Crystal record: Y2Al3As2 (C2/m)

The starting structure is that of Tb2Al3Si2 (C2/m), with Tb replaced by Y and Si replaced by As.

Method
The geometry is from PBEsol (GPAW, 500 eV cutoff) under symmetry constraints. Values from the machine-learned potential PET-MAD-S 1.6 follow a separate relaxation.

Computing times, on virtual CPUs of a shared server
Method | k-points | One run
PBEsol (GPAW) | 10×10×5 | 87 s on 8 CPUs
PET-MAD-S 1.6 | n/a | under 1 s on 1 CPU
One run is the wall time to compute the 7-atom cell from scratch, at fixed geometry with those k-points, plus any analysis of its bands, orbitals and charges, which differs between methods.

The density of states is a broadened average over interpolated bands, and can be 20% or more from the value at the Fermi level itself. The k-mesh alone can make changes of about 3% in the density of states, so its trend here is hardly resolved.

Structure
Monoclinic, C2/m (No. 12), with a = 10.352 Å, b = 3.809 Å, c = 7.015 Å, β = 92.5°
Al 4i (0.3026, 0, 0.120), 2a (0, 0, 0)
As 4i (0.1169, 0, 0.645)
Y 4i (0.6043, 0, 0.310)

Stability
At 0 K, PET-MAD-S 1.6 finds no imaginary vibration in a supercell of 56 atoms.

Properties
Property | PBEsol | PET-MAD-S 1.6
Formation energy (eV/atom) | −0.695 | −0.753
Volume per atom (Å³) | 19.74 | 20.33
Bulk modulus (GPa) | n/a | 76
Density of states at E_F (states/eV per atom) | 0.33 | n/a

It has no band gap in PBEsol.